Relaxed structures: TaSiC2

In TaSiC2, one Si atom in 16 was replaced by Ga or Sb. All runs used one cell of 64 atoms, in which the atoms and the lattice relaxed.

Ga substituting for Si in TaSiC2 (R3m), 1 in 16, relaxed in PBEsol:
{"group": "R3m", "cell": {"a": 12.801, "c": 16.525}, "sites": [["C", "3a", 0, 0, 0.0017], ["C", "3a", 0, 0, 0.491], ["C", "9b", 0.0002, 0.5001, 0.4923], ["C", "9b", 0.083, 0.1661, 0.6754], ["C", "9b", 0.0891, 0.1783, 0.1619], ["C", "9b", 0.1669, 0.0834, 0.8253], ["C", "9b", 0.1673, 0.3345, 0.3421], ["C", "9b", 0.1675, 0.0837, 0.3409], ["C", "18c", 0.0015, 0.2498, 0.4919], ["C", "18c", 0.0826, 0.4158, 0.6756], ["Ga", "3a", 0, 0, 0.1302], ["Si", "9b", 0, 0.5, 0.1265], ["Si", "9b", 0.0833, 0.1666, 0.7935], ["Si", "9b", 0.1665, 0.0833, 0.4595], ["Si", "18c", 0.0008, 0.2523, 0.127], ["Ta", "3a", 0, 0, 0.6217], ["Ta", "9b", 0.0009, 0.5004, 0.6227], ["Ta", "9b", 0.0842, 0.1684, 0.2894], ["Ta", "9b", 0.1678, 0.0839, 0.9556], ["Ta", "18c", 0.0004, 0.2495, 0.6223]]}

Ga substituting for Si in TaSiC2 (R3m), 1 in 16, relaxed in r2SCAN:
{"group": "R3m", "cell": {"a": 12.854, "c": 16.544}, "sites": [["C", "3a", 0, 0, 0.2512], ["C", "3a", 0, 0, 0.7407], ["C", "9b", 0.0002, 0.5001, 0.7422], ["C", "9b", 0.083, 0.166, 0.9254], ["C", "9b", 0.0892, 0.1785, 0.4117], ["C", "9b", 0.1669, 0.0835, 0.0751], ["C", "9b", 0.1672, 0.0836, 0.5907], ["C", "9b", 0.1672, 0.3344, 0.5922], ["C", "18c", 0, 0.2509, 0.2588], ["C", "18c", 0.0015, 0.2498, 0.7416], ["Ga", "3a", 0, 0, 0.3795], ["Si", "9b", 0.0001, 0.5, 0.3765], ["Si", "9b", 0.0833, 0.1666, 0.0433], ["Si", "9b", 0.1664, 0.0832, 0.7094], ["Si", "18c", 0.001, 0.2524, 0.3769], ["Ta", "3a", 0, 0, 0.8721], ["Ta", "9b", 0.0007, 0.5004, 0.8731], ["Ta", "9b", 0.0844, 0.1688, 0.5397], ["Ta", "9b", 0.1679, 0.084, 0.206], ["Ta", "18c", 0.0005, 0.2495, 0.8727]]}

Sb substituting for Si in TaSiC2 (R3m), 1 in 16, relaxed in PBEsol:
{"group": "R3m", "cell": {"a": 12.793, "c": 16.655}, "sites": [["C", "3a", 0, 0, 0.2465], ["C", "3a", 0, 0, 0.7422], ["C", "9b", 0, 0.5, 0.7417], ["C", "9b", 0.0831, 0.1661, 0.9257], ["C", "9b", 0.0932, 0.1863, 0.4122], ["C", "9b", 0.1667, 0.3334, 0.5929], ["C", "9b", 0.1671, 0.0835, 0.0742], ["C", "9b", 0.1697, 0.0849, 0.5937], ["C", "18c", 0.0018, 0.2499, 0.7425], ["C", "18c", 0.0822, 0.4155, 0.9253], ["Sb", "3a", 0, 0, 0.3853], ["Si", "9b", 0.0004, 0.5002, 0.3763], ["Si", "9b", 0.0833, 0.1665, 0.0427], ["Si", "9b", 0.1667, 0.0834, 0.711], ["Si", "18c", 0.0781, 0.411, 0.0415], ["Ta", "3a", 0, 0, 0.8718], ["Ta", "9b", 0.0011, 0.5006, 0.8723], ["Ta", "9b", 0.0827, 0.1653, 0.5421], ["Ta", "9b", 0.1695, 0.0847, 0.2029], ["Ta", "18c", 0.0846, 0.4177, 0.5393]]}

Sb substituting for Si in TaSiC2 (R3m), 1 in 16, relaxed in r2SCAN:
{"group": "R3m", "cell": {"a": 12.85, "c": 16.671}, "sites": [["C", "3a", 0, 0, 0.4915], ["C", "3a", 0, 0, 0.9964], ["C", "9b", 0.0004, 0.5002, 0.0097], ["C", "9b", 0.083, 0.166, 0.6758], ["C", "9b", 0.0941, 0.1882, 0.1613], ["C", "9b", 0.1667, 0.3335, 0.8248], ["C", "9b", 0.1672, 0.0836, 0.8242], ["C", "9b", 0.17, 0.085, 0.3435], ["C", "18c", 0.002, 0.2502, 0.4921], ["C", "18c", 0.0817, 0.4148, 0.6749], ["Sb", "3a", 0, 0, 0.1425], ["Si", "9b", 0.0004, 0.5002, 0.1261], ["Si", "9b", 0.0832, 0.1665, 0.7928], ["Si", "9b", 0.1669, 0.0834, 0.4612], ["Si", "18c", 0.0777, 0.4108, 0.7908], ["Ta", "3a", 0, 0, 0.6217], ["Ta", "9b", 0.0016, 0.5008, 0.6227], ["Ta", "9b", 0.0824, 0.1647, 0.2921], ["Ta", "9b", 0.1688, 0.0844, 0.9535], ["Ta", "18c", 0.0855, 0.4183, 0.2896]]}
